Computed properties of CoNiZn2 (Fm-3m)

The starting structure is a calculated one from the Open Quantum Materials Database.

We optimised the atoms and lattice with plane-wave PBEsol in VASP, keeping the symmetry. For comparison we relaxed it with the machine-learned potential PET-OMat-S.

Computing times, on virtual CPUs of a shared Intel Xeon server
Method | k-points | One run
PBEsol (VASP) | 12×12×12 | not given
r2SCAN (VASP) | 12×12×12 | not given
PET-OMat-S | n/a | under 1 s on 1 CPU
PBEsol+DMFT (w2dynamics) | 10×10×10 | 9.7 min on 8 CPUs
One run is the wall time to compute the 4-atom cell from scratch, at fixed geometry with those k-points, plus any analysis of its bands, orbitals and charges, which differs between methods. DMFT's k-points and times are for primitive cells, which can have fewer atoms, and one run covers its bands and all the iterations of its loop.

The properties listed below are for a state with no moment on Co or Ni. The Fermi velocity is from interpolated bands, which at times puts it 10 to 20% too low. The density of states is a broadened average over interpolated bands, and can be 20% or more from the value at the Fermi level itself.

The crystal is cubic (Fm-3m). Its primitive cell in POSCAR format:
CoNiZn2
1.0
0 2.8336 2.8336
2.8336 0 2.8336
2.8336 2.8336 0
Co Ni Zn
1 1 2
Direct
0 0 0
0.5 0.5 0.5
0.25 0.25 0.25
0.75 0.75 0.75

Formation energy (eV/atom): PBEsol gives −0.136, PET-OMat-S gives −0.116
Volume per atom (Å³): PBEsol gives 11.38, PET-OMat-S gives 11.92
Bulk modulus (GPa): PBEsol gives 181, PET-OMat-S gives 153
Density of states at E_F (states/eV per atom): PBEsol gives 0.56
Shear modulus (GPa): PBEsol gives 76, PET-OMat-S gives 67
Debye temperature from elasticity (K): PBEsol gives 428, PET-OMat-S gives 407
Highest phonon at Γ (cm⁻¹): PBEsol gives 264, PET-OMat-S gives 250
Mean Fermi velocity (10⁵ m/s): PBEsol gives 3.5

It has no band gap in PBEsol, and the states at the Fermi level are mainly Co d and Ni d. Dynamical mean-field theory (PBEsol+DMFT in w2dynamics; U = 7.3 eV and J = 0.88 eV on Co d; U = 8.5 eV and J = 0.93 eV on Ni d) describes the paramagnet at 600 K. Such results depend on U and J. The paramagnet is a Fermi liquid. It has a mass enhancement of 1.6 and no large unscreened d moment.

At 0 K, PBEsol finds no imaginary vibration at the zone centre.